Tetragonal Ag2ZnSnTe4 from first principles

The starting structure is a calculated one, made by putting other elements into a structure from the Materials Project or the Crystallography Open Database and relaxing it with the learned potential PET-OMat.

r2SCAN: meta-GGA DFT (our DFT code), gave the structure
G0W0@HSE06: many-body GW (VASP), at the r2SCAN geometry
PBEsol: plane-wave DFT (our DFT code), relaxed for itself

Computing times, on virtual CPUs of a shared AMD EPYC server
Method | k-points | One run
r2SCAN (our DFT code) | 5×5×5 | 83 s on 1 CPU
PBEsol (our DFT code) | 5×5×5 | 38 s on 1 CPU
r2SCAN+SOC (our DFT code) | 5×5×5 | 2.3 min on 2 CPUs
HSEsol (our DFT code) | 3×3×3 | 97 s on 2 CPUs
HSE06 (VASP) | 3×3×3 | not given
G0W0@HSE06 (VASP) | 2×2×2 | not given
evGW0@r2SCAN (VASP) | 2×2×2 | not given
One run is the wall time to compute the 8-atom cell from scratch, at fixed geometry with those k-points, plus any analysis of its bands, orbitals and charges, which differs between methods. Semilocal runs correct the energies, forces and stresses of HSEsol (our DFT code) and HSE06 (VASP) for a coarse k-mesh, and a single run's time leaves them out.

The G0W0@HSE06 gap is rough, as its basis and k-mesh aren't fully converged. Spin-orbit coupling is left out of the properties listed below, though the crystal holds Te.

Band gap (eV): r2SCAN gives 0.42, G0W0@HSE06 gives 0.98, PBEsol gives 0.00
Formation energy (eV/atom): r2SCAN gives −0.275, PBEsol gives −0.166
Volume per atom (Å³): r2SCAN gives 32.19, PBEsol gives 31.15
Bulk modulus (GPa): PBEsol gives 47
Harmonic-mean electron mass (m_e): r2SCAN gives 0.061
Harmonic-mean hole mass (m_e): r2SCAN gives 0.14

In r2SCAN the valence edge is mainly Te p; the conduction edge is mainly Te p, Sn s and Ag s. The self-consistent evGW0@r2SCAN in the program VASP gives a band gap of 0.82 eV.

At 0 K, r2SCAN finds no imaginary vibration at the zone centre.

The crystal is tetragonal (I-4). Its primitive cell in POSCAR format:
Ag2ZnSnTe4
1.0
-3.2145 -3.2145 6.2306
3.2145 3.2145 6.2306
-3.2145 3.2145 -6.2306
Zn Ag Sn Te
1 2 1 4
Direct
0.5 0.5 0
0 0 0
0.25 0.75 0.5
0.75 0.25 0.5
0.1388 0.6213 0.9994
0.3787 0.378 0.5175
0.622 0.1395 0.0006
0.8605 0.8612 0.4825